Relaxed structures: MnSe2O5

Films of MnSe2O5 with (001) faces were cut to different thicknesses. Each has the bulk's composition, and bare surfaces. The in-plane lattice was held at the bulk's, and all atoms relaxed.

The (001) surface of MnSe2O5 (C2/c), 5.1 Å film, spin-polarized, relaxed in HSE06:
16
Lattice="6.7923 -0.027 0 -2.0182 6.4856 0 0 0 16.9061" pbc="T T F"
Se 3.729 2.436 6.294
O 4.181 4.14 6.416
O -1.202 6.364 6.811
O 5.013 1.629 6.949
O 0.001 4.007 7.041
Mn 0.289 1.897 7.327
O 2.518 2.313 7.474
Se -1.309 4.888 7.54
O 0.49 1.756 9.432
Se 2.298 5.666 9.366
Mn 2.719 2.172 9.579
O 3.006 0.062 9.865
O 4.787 2.413 9.957
O 2.191 4.191 10.095
O 3.601 6.388 10.49
Se 6.071 1.606 10.612

The (001) surface of MnSe2O5 (C2/c), 5.1 Å film, spin-polarized, relaxed in PBEsol:
16
Lattice="6.7401 -0.003 0 -1.9799 6.4427 0 0 0 16.9061" pbc="T T F"
Se 3.744 2.428 6.309
O 4.167 4.162 6.442
O -1.133 6.369 6.869
O 5.047 1.618 6.988
O 0.075 3.974 7.105
Mn 0.325 1.897 7.356
O 2.49 2.281 7.487
Se -1.249 4.875 7.611
Se 2.268 5.624 9.295
O 0.508 1.776 9.419
Mn 2.674 2.16 9.55
O 2.924 0.083 9.801
O 4.692 2.436 9.918
O 2.152 4.131 10.037
O 3.592 6.335 10.465
Se 5.995 1.626 10.597

The (001) surface of MnSe2O5 (C2/c), 5.1 Å film, spin-polarized, relaxed in r2SCAN:
16
Lattice="6.7724 -0.0124 0 -1.9984 6.4709 0 0 0 16.9061" pbc="T T F"
Se 3.752 2.459 6.311
O 4.18 4.177 6.487
O -1.157 6.374 6.888
O 5.038 1.641 6.979
O 0.049 4.01 7.117
Mn 0.316 1.907 7.346
O 2.507 2.299 7.472
Se -1.261 4.898 7.635
Se 2.27 5.641 9.271
O 0.5 1.77 9.434
Mn 2.691 2.162 9.561
O 2.958 0.059 9.789
O 4.742 2.416 9.927
O 2.166 4.165 10.018
O 3.602 6.351 10.419
Se 6.028 1.598 10.595

The (001) surface of MnSe2O5 (C2/c), 7.6 Å film, spin-polarized, relaxed in HSE06:
24
Lattice="6.7923 -0.027 0 -2.0182 6.4856 0 0 0 19.4516" pbc="T T F"
Se 3.692 2.386 6.347
O 4.164 4.093 6.438
O -1.213 6.323 6.748
O 4.989 1.576 6.979
O 0.009 3.972 6.973
Mn 0.288 1.853 7.282
O 2.496 2.288 7.537
Se -1.292 4.856 7.501
Se 2.122 5.475 9.004
O 0.408 1.816 9.394
O 0.845 6.372 9.525
Mn 2.611 2.002 9.726
O 3.561 6.294 9.726
O 4.708 2.382 9.927
O 2.143 4.163 10.058
Se 5.94 1.425 10.447
O 2.304 2.029 11.914
Se -1.262 4.897 11.951
Mn 2.073 4.267 12.169
O -0.035 3.912 12.478
O 1.698 6.339 12.472
O 4.151 4.363 12.703
O -0.95 6.39 13.014
Se 2.562 0.857 13.105

The (001) surface of MnSe2O5 (C2/c), 7.6 Å film, spin-polarized, relaxed in PBEsol:
24
Lattice="6.7401 -0.003 0 -1.9799 6.4427 0 0 0 19.4516" pbc="T T F"
Se 3.739 2.48 6.43
O 4.171 4.215 6.597
O -1.101 6.412 6.853
O 5.058 1.651 7.055
O 0.124 4.023 7.112
Mn 0.348 1.93 7.374
O 2.502 2.313 7.616
Se -1.177 4.95 7.66
Se 2.116 5.442 8.954
O 0.453 1.831 9.435
O 0.816 6.349 9.491
Mn 2.62 1.984 9.726
O 3.579 6.255 9.726
O 4.659 2.426 9.961
O 2.131 4.101 10.017
Se 5.907 1.45 10.497
O 2.271 2 11.836
Se -1.329 4.744 11.792
Mn 2.006 4.173 12.078
O -0.061 3.772 12.339
O 1.674 6.194 12.396
O 4.035 4.24 12.599
O -1.038 6.29 12.855
Se 2.474 0.77 13.022

The (001) surface of MnSe2O5 (C2/c), 7.6 Å film, spin-polarized, relaxed in r2SCAN:
24
Lattice="6.7724 -0.0124 0 -1.9984 6.4709 0 0 0 19.4516" pbc="T T F"
Se 3.703 2.395 6.398
O 4.154 4.119 6.531
O -1.18 6.325 6.86
O 5.001 1.579 7.052
O 0.043 3.962 7.08
Mn 0.301 1.851 7.355
O 2.476 2.271 7.574
Se -1.26 4.854 7.625
Se 2.11 5.487 8.963
O 0.422 1.826 9.449
O 0.825 6.374 9.516
Mn 2.604 2.008 9.726
O 3.566 6.291 9.726
O 4.68 2.415 9.936
O 2.137 4.147 10.002
Se 5.906 1.447 10.489
Se -1.251 4.867 11.826
O 2.315 2.053 11.877
Mn 2.078 4.255 12.097
O -0.015 3.882 12.371
O 1.719 6.312 12.399
O 4.139 4.346 12.592
O -0.958 6.377 12.921
Se 2.556 0.843 13.054

The (001) surface of MnSe2O5 (C2/c), 10.2 Å film, spin-polarized, relaxed in HSE06:
32
Lattice="6.7923 -0.027 0 -2.0182 6.4856 0 0 0 21.9971" pbc="T T F"
Se 3.632 2.355 6.302
O 4.101 4.065 6.394
O -1.251 6.286 6.688
O 4.938 1.546 6.913
O -0.047 3.924 6.904
Mn 0.235 1.807 7.231
Se -1.339 4.818 7.439
O 2.45 2.25 7.507
Se 2.047 5.399 9.019
O 0.375 1.797 9.348
O 0.792 6.32 9.559
O 3.522 6.295 9.559
Mn 2.573 1.978 9.689
O 4.674 2.368 9.867
O 2.153 4.137 10.12
Se 5.893 1.381 10.375
Se -1.382 4.723 11.622
O 2.358 1.966 11.877
O -0.163 3.735 12.13
Mn 1.938 4.125 12.308
O -1.029 6.293 12.439
O 1.701 6.269 12.439
O 4.137 4.306 12.649
Se 2.464 0.704 12.978
O 2.061 3.853 14.49
Se 5.851 1.285 14.558
Mn 4.277 4.296 14.766
O 4.559 2.179 15.093
O -0.426 4.557 15.084
O 3.745 6.303 15.31
O 0.41 2.038 15.603
Se 0.879 3.748 15.695

The (001) surface of MnSe2O5 (C2/c), 10.2 Å film, spin-polarized, relaxed in PBEsol:
32
Lattice="6.7401 -0.003 0 -1.9799 6.4427 0 0 0 21.9971" pbc="T T F"
Se 3.699 2.453 6.431
O 4.137 4.193 6.571
O -1.122 6.388 6.844
O 5.027 1.629 7.039
O 0.087 3.99 7.11
Mn 0.317 1.9 7.376
O 2.478 2.298 7.638
Se -1.218 4.921 7.642
Se 2.067 5.39 9.022
O 0.443 1.821 9.442
O 0.784 6.322 9.565
Mn 2.596 1.984 9.748
O 3.565 6.27 9.652
O 4.645 2.431 9.925
O 2.144 4.097 10.133
Se 5.88 1.436 10.482
Se -1.382 4.649 11.515
O 2.354 1.988 11.864
O -0.147 3.655 12.072
Mn 1.903 4.102 12.249
O -1.046 6.258 12.345
O 1.734 6.206 12.432
O 4.055 4.264 12.555
Se 2.431 0.695 12.975
Se 5.716 1.164 14.355
O 2.02 3.787 14.359
Mn 4.181 4.186 14.621
O 4.411 2.095 14.887
O -0.529 4.457 14.959
O 3.64 6.14 15.153
O 0.361 1.893 15.426
Se 0.8 3.633 15.566

The (001) surface of MnSe2O5 (C2/c), 10.2 Å film, spin-polarized, relaxed in r2SCAN:
32
Lattice="6.7724 -0.0124 0 -1.9984 6.4709 0 0 0 21.9971" pbc="T T F"
Se 3.639 2.348 6.389
O 4.09 4.075 6.513
O -1.218 6.274 6.83
O 4.947 1.533 7.017
O -0.017 3.899 7.05
Mn 0.247 1.792 7.339
O 2.428 2.223 7.585
Se -1.314 4.802 7.593
Se 2.034 5.398 9.012
O 0.386 1.79 9.441
O 0.771 6.312 9.585
O 3.529 6.277 9.601
Mn 2.558 1.973 9.735
O 4.642 2.385 9.894
O 2.138 4.11 10.103
Se 5.852 1.391 10.449
Se -1.341 4.712 11.548
O 2.373 1.993 11.894
O -0.13 3.718 12.103
Mn 1.954 4.13 12.262
O -1.016 6.297 12.396
O 1.742 6.262 12.412
O 4.125 4.313 12.556
Se 2.478 0.705 12.985
Se 5.826 1.301 14.404
O 2.083 3.88 14.412
Mn 4.264 4.311 14.658
O 4.528 2.204 14.947
O -0.436 4.57 14.98
O 3.731 6.3 15.167
O 0.421 2.028 15.484
Se 0.873 3.756 15.608

The (001) surface of MnSe2O5 (C2/c), 12.7 Å film, spin-polarized, relaxed in HSE06:
40
Lattice="6.7923 -0.027 0 -2.0182 6.4856 0 0 0 24.5425" pbc="T T F"
Se 3.611 2.317 6.252
O 4.08 4.027 6.353
O -1.266 6.242 6.635
O -0.066 3.878 6.846
O 4.918 1.504 6.855
Mn 0.215 1.762 7.171
Se -1.352 4.775 7.389
O 2.43 2.207 7.459
Se 2.024 5.339 8.969
O 0.352 1.75 9.291
O 3.509 6.238 9.48
O 0.778 6.273 9.502
Mn 2.547 1.927 9.64
O 4.647 2.304 9.808
O 2.13 4.091 10.089
Se 5.869 1.317 10.309
Se 5.349 4.607 11.63
O 2.35 1.939 11.837
O -0.204 3.676 12.155
Mn 1.917 4.088 12.271
O -1.038 6.273 12.271
O 1.689 6.237 12.388
O 4.099 4.305 12.706
Se 2.428 0.655 12.913
Se 5.725 1.123 14.234
O 1.977 3.884 14.454
O 4.424 2.002 14.734
Mn 4.168 4.12 14.902
O -0.506 4.536 15.041
O 0.329 1.936 15.062
O 3.694 6.27 15.252
Se 0.753 3.619 15.574
O 3.866 4.149 17.083
Se 2.32 0.527 17.153
Mn 3.642 6.398 17.371
O 5.268 1.977 17.688
O 1.537 6.046 17.696
O 0.943 0.014 17.907
O 2.61 2.039 18.19
Se 4.108 2.989 18.29

The (001) surface of MnSe2O5 (C2/c), 12.7 Å film, spin-polarized, relaxed in PBEsol:
40
Lattice="6.7401 -0.003 0 -1.9799 6.4427 0 0 0 24.5425" pbc="T T F"
Se 3.7 2.466 6.43
O 4.137 4.205 6.579
O -1.11 6.394 6.831
O 5.031 1.64 7.027
O 0.094 3.993 7.092
Mn 0.322 1.903 7.359
O 2.482 2.306 7.64
Se -1.203 4.93 7.635
Se 2.066 5.356 9.018
O 0.442 1.818 9.427
O 0.794 6.308 9.546
O 3.575 6.252 9.593
Mn 2.591 1.967 9.747
O 4.639 2.4 9.931
O 2.15 4.088 10.159
Se 5.882 1.399 10.457
Se 5.314 4.587 11.581
O 2.351 1.981 11.87
O -0.166 3.619 12.131
Mn 1.903 4.083 12.271
O -1.035 6.255 12.271
O 1.739 6.197 12.412
O 4.044 4.271 12.673
Se 2.421 0.674 12.962
Se 5.636 1.066 14.086
O 1.971 3.846 14.384
O 4.315 1.961 14.612
Mn 4.128 4.045 14.795
O 0.319 1.848 14.949
O -0.55 4.491 14.997
O 3.64 6.144 15.116
Se 0.733 3.554 15.525
Se 2.162 0.361 16.907
O 3.772 4.051 16.902
Mn 3.523 6.234 17.183
O 5.156 1.809 17.516
O 1.458 5.839 17.451
O -1.19 6.285 17.711
O 2.441 1.911 17.963
Se 3.975 2.839 18.112

The (001) surface of MnSe2O5 (C2/c), 12.7 Å film, spin-polarized, relaxed in r2SCAN:
40
Lattice="6.7724 -0.0124 0 -1.9984 6.4709 0 0 0 24.5425" pbc="T T F"
Se 3.609 2.307 6.37
O 4.061 4.034 6.5
O -1.237 6.227 6.802
O 4.921 1.489 6.988
O -0.041 3.849 7.014
Mn 0.222 1.743 7.304
O 2.402 2.179 7.57
Se -1.332 4.756 7.568
Se 2 5.327 8.995
O 0.354 1.744 9.408
O 3.508 6.218 9.536
O 0.748 6.259 9.558
Mn 2.522 1.918 9.72
O 4.605 2.317 9.871
O 2.11 4.061 10.114
Se 5.821 1.32 10.406
Se -1.412 4.616 11.592
O 2.352 1.957 11.889
O -0.179 3.652 12.16
Mn 1.925 4.083 12.271
O -1.033 6.269 12.271
O 1.719 6.22 12.383
O 4.082 4.298 12.654
Se 2.435 0.646 12.951
Se 5.709 1.168 14.136
O 2 3.912 14.429
O 4.399 2.038 14.672
Mn 4.17 4.147 14.823
O 0.347 1.943 15.006
O -0.501 4.569 14.984
O 3.7 6.27 15.135
Se 0.757 3.645 15.547
Se 2.324 0.527 16.975
O 3.885 4.184 16.973
Mn 3.662 6.397 17.238
O 1.572 6.031 17.529
O 5.283 1.979 17.555
O 0.946 0.006 17.741
O 2.597 2.055 18.042
Se 4.116 2.993 18.173
